Relaxed structures: PdO2

The crystal structure of PdO2 was changed from rutile to anatase or fluorite. The composition was held, and the atoms and the lattice relaxed within each structure's symmetry.

PdO2 (P42/mnm), unstable to distortion according to a learned potential, relaxed in PBE (VASP):
{"group": "P4_2/mnm", "cell": {"a": 4.569, "c": 3.189}, "sites": [["O", "4f", 0.1916, 0.8084, 0.5], ["Pd", "2a", 0, 0, 0]]}

PdO2 (Fm-3m), unstable to distortion according to a learned potential, relaxed in PBE (VASP):
{"group": "Fm-3m", "cell": {"a": 5.005}, "sites": [["O", "8c", 0.25, 0.25, 0.25], ["Pd", "4a", 0, 0, 0]]}
